Relaxed structures: PtSn4

Biaxial strain was applied to PtSn4 in the (001) plane. Positive strain is tensile. The atoms and the rest of the lattice relaxed, so that the only stress is the imposed one.

PtSn4 (Ccce), -1.5% biaxial strain in the (001) plane, relaxed in LDA (VASP):
{"group": "Ccce", "origin": 2, "cell": {"a": 6.281, "b": 11.119, "c": 6.438}, "sites": [["Pt", "4a", 0, 0.25, 0.25], ["Sn", "16i", 0.1625, 0.1231, 0.5833]]}

PtSn4 (Ccce), -0.75% biaxial strain in the (001) plane, relaxed in LDA (VASP):
{"group": "Ccce", "origin": 2, "cell": {"a": 6.329, "b": 11.204, "c": 6.407}, "sites": [["Pt", "4a", 0, 0.25, 0.25], ["Sn", "16i", 0.1637, 0.1234, 0.5838]]}

PtSn4 (Ccce), +0.75% biaxial strain in the (001) plane, relaxed in LDA (VASP):
{"group": "Ccce", "origin": 2, "cell": {"a": 6.425, "b": 11.373, "c": 6.332}, "sites": [["Pt", "4a", 0, 0.25, 0.25], ["Sn", "16i", 0.1665, 0.1236, 0.5846]]}

PtSn4 (Ccce), +1.5% biaxial strain in the (001) plane, relaxed in LDA (VASP):
{"group": "Ccce", "origin": 2, "cell": {"a": 6.472, "b": 11.458, "c": 6.299}, "sites": [["Pt", "4a", 0, 0.25, 0.25], ["Sn", "16i", 0.1678, 0.1238, 0.5848]]}

PtSn4 (Ccce), +1.5% biaxial strain in the (001) plane, other dimensions held, relaxed in LDA (VASP):
{"group": "Ccce", "origin": 2, "cell": {"a": 6.472, "b": 11.458, "c": 6.371}, "sites": [["Pt", "4a", 0, 0.25, 0.25], ["Sn", "16i", 0.1672, 0.1245, 0.5846]]}
